Relaxed structures: Li8HfO6

In Li8HfO6, every Hf atom was replaced by V, Zr, Sn or Pb. Each began in the structure of Li8HfO6, and the atoms and the lattice relaxed within its symmetry.

Li8VO6 (R-3), spin-polarized, relaxed in PBE (VASP):
{"group": "R-3", "cell": {"a": 5.368, "c": 14.972}, "sites": [["Li", "6c", 0, 0, 0.3407], ["Li", "18f", 0.0162, 0.3702, 0.8824], ["O", "18f", 0.0101, 0.3077, 0.0777], ["V", "3a", 0, 0, 0]]}

Li8VO6 (R-3), held on the lattice of Li8HfO6, spin-polarized, relaxed in PBE (VASP):
{"group": "R-3", "cell": {"a": 5.492, "c": 15.483}, "sites": [["Li", "6c", 0, 0, 0.3424], ["Li", "18f", 0.0171, 0.6475, 0.8843], ["O", "18f", 0.0112, 0.7066, 0.0766], ["V", "3a", 0, 0, 0]]}
